Relaxed structures: Ga5AlP3As3

In Ga5AlP3As3, one As atom in 6 (site 2 of 3) was replaced by Si, Te or Bi. All runs used one cell of 24 atoms, in which the atoms and the lattice relaxed.

Si substituting for As (site 2 of 3) in Ga5AlP3As3 (Pm), 1 in 6, relaxed in r2SCAN:
24
Lattice="-6.8207 3.9182 0.0346 6.8207 3.9182 -0.0346 0.0489 -3.9182 -9.6444" pbc="T T T"
Ga 0.025 0.055 -9.616
Ga 0.025 3.863 -9.616
As 3.438 1.959 -7.263
P 0.023 -0.006 -7.234
As -3.384 1.959 -7.224
P 0.023 3.924 -7.234
Ga -1.069 -1.959 -6.438
Ga 2.261 0.002 -6.412
Ga -1.073 1.959 -6.446
Ga 2.261 3.916 -6.412
P 2.292 0 -4.041
As -1.118 1.959 -4.013
As 5.718 1.959 -4.044
P 2.292 3.919 -4.041
Ga -5.599 1.959 -3.157
Ga 1.196 1.959 -3.241
Ga -2.295 3.924 -3.178
Ga 4.525 3.912 -3.213
As 1.124 1.959 -0.802
P -2.266 3.919 -0.797
P 4.555 3.917 -0.832
Si 1.142 5.877 -0.819
Al -3.363 1.959 -0.03
Al -3.374 5.877 -0.022

Si substituting for As (site 2 of 3) in Ga5AlP3As3 (Pm), 1 in 6, relaxed in PBEsol:
24
Lattice="-6.8083 3.9106 0.0374 6.8083 3.9106 -0.0374 0.0528 -3.9106 -9.6214" pbc="T T T"
Ga 0.029 0.056 -9.593
Ga 0.029 3.854 -9.593
P 0.025 -0.006 -7.217
As -3.376 1.955 -7.204
As 3.433 1.955 -7.248
P 0.025 3.917 -7.217
Ga -1.065 -1.955 -6.424
Ga 2.257 0.003 -6.397
Ga -1.066 1.955 -6.431
Ga 2.257 3.908 -6.397
P 2.289 0 -4.031
As -1.114 1.955 -4.003
As 5.713 1.955 -4.036
P 2.289 3.911 -4.031
Ga 1.197 1.955 -3.232
Ga -2.29 3.918 -3.169
Ga 4.518 3.903 -3.206
Ga -5.583 1.955 -3.147
As 1.117 1.955 -0.798
P -2.258 3.911 -0.795
P 4.551 3.91 -0.833
Si 1.139 5.866 -0.815
Al -3.359 1.955 -0.034
Al -3.367 5.866 -0.024

Te substituting for As (site 2 of 3) in Ga5AlP3As3 (Pm), 1 in 6, relaxed in r2SCAN:
24
Lattice="-6.912 3.9659 -0.0036 6.912 3.9659 0.0036 -0.0049 -3.9659 -9.6907" pbc="T T T"
Al -3.259 -1.983 -9.659
Ga -0.151 -3.788 -9.568
Ga -0.151 -0.178 -9.568
As -3.456 1.983 -7.265
P -0.003 -0.006 -7.219
As 3.46 1.983 -7.247
P -0.003 3.972 -7.219
Ga -1.128 -1.983 -6.467
Ga -1.125 1.983 -6.495
Ga 2.265 -0.001 -6.447
Ga 2.265 3.967 -6.447
P 2.324 0.025 -4.057
P 2.324 3.941 -4.057
As -1.148 1.983 -4.045
As 5.739 1.983 -4.026
Ga -5.712 1.983 -3.497
Ga 1.183 1.983 -3.285
Ga -2.344 3.955 -3.226
Ga 4.568 3.977 -3.223
As 1.184 1.983 -0.819
P -2.315 3.979 -0.82
P 4.597 3.953 -0.816
Te 1.148 5.949 -0.798
Al -3.411 5.949 -0.014

Te substituting for As (site 2 of 3) in Ga5AlP3As3 (Pm), 1 in 6, relaxed in PBEsol:
24
Lattice="-6.9024 3.9561 -0.0039 6.9024 3.9561 0.0039 -0.0053 -3.9561 -9.6755" pbc="T T T"
Ga -0.153 -3.778 -9.552
Al -3.252 -1.978 -9.643
Ga -0.153 -0.178 -9.552
P -0.003 -0.006 -7.207
As -3.452 1.978 -7.25
As 3.453 1.978 -7.229
P -0.003 3.962 -7.207
Ga -1.127 -1.978 -6.458
Ga -1.124 1.978 -6.487
Ga 2.257 -0.003 -6.435
Ga 2.257 3.959 -6.435
P 2.322 0.026 -4.05
As -1.144 1.978 -4.042
As 5.732 1.978 -4.02
P 2.322 3.93 -4.05
Ga -5.702 1.978 -3.486
Ga 1.182 1.978 -3.283
Ga -2.342 3.943 -3.223
Ga 4.561 3.969 -3.22
As 1.183 1.978 -0.822
P 4.593 3.941 -0.821
P -2.31 3.971 -0.825
Te 1.145 5.934 -0.795
Al -3.405 5.934 -0.012

Bi substituting for As (site 2 of 3) in Ga5AlP3As3 (Pm), 1 in 6, relaxed in r2SCAN:
24
Lattice="-6.8841 3.9716 0.0032 6.8841 3.9716 -0.0032 0.0045 -3.9716 -9.7193" pbc="T T T"
Al -3.241 -1.986 -9.705
Ga -0.098 -3.874 -9.631
Ga -0.098 -0.097 -9.631
As -3.444 1.986 -7.287
As 3.469 1.986 -7.291
P -0.015 -0.023 -7.248
P -0.015 3.995 -7.248
Ga 2.264 0.014 -6.478
Ga -1.113 1.986 -6.509
Ga 5.757 1.986 -6.453
Ga 2.264 3.957 -6.478
P 2.307 0.023 -4.093
As -1.149 1.986 -4.054
P 2.307 3.948 -4.093
As 5.717 1.986 -4.041
Ga -5.686 1.986 -3.439
Ga 1.175 1.986 -3.27
Ga -2.331 3.963 -3.214
Ga 4.553 3.981 -3.217
As 1.144 1.986 -0.803
P -2.296 3.98 -0.809
P 4.588 3.963 -0.812
Bi 1.168 5.957 -0.817
Al -3.406 5.957 -0.016

Bi substituting for As (site 2 of 3) in Ga5AlP3As3 (Pm), 1 in 6, relaxed in PBEsol:
24
Lattice="-6.8713 3.9646 0.0037 6.8713 3.9646 -0.0037 0.0053 -3.9646 -9.6976" pbc="T T T"
Al -3.225 -1.982 -9.685
Ga -0.099 -0.096 -9.607
Ga 6.772 0.096 -9.61
As -3.44 1.982 -7.266
As 3.463 1.982 -7.274
P -0.016 -0.023 -7.231
P -0.016 3.988 -7.231
Ga 2.257 0.016 -6.464
Ga -1.109 1.982 -6.498
Ga 2.257 3.949 -6.464
Ga 5.748 1.982 -6.437
P 2.303 0.025 -4.084
P 2.303 3.939 -4.084
As -1.146 1.982 -4.047
As 5.708 1.982 -4.029
Ga -5.671 1.982 -3.434
Ga 1.174 1.982 -3.263
Ga -2.328 3.955 -3.207
Ga 4.543 3.974 -3.211
As 1.138 1.982 -0.802
P -2.289 3.976 -0.81
P 4.582 3.953 -0.814
Bi 1.17 5.947 -0.814
Al -3.401 5.947 -0.015
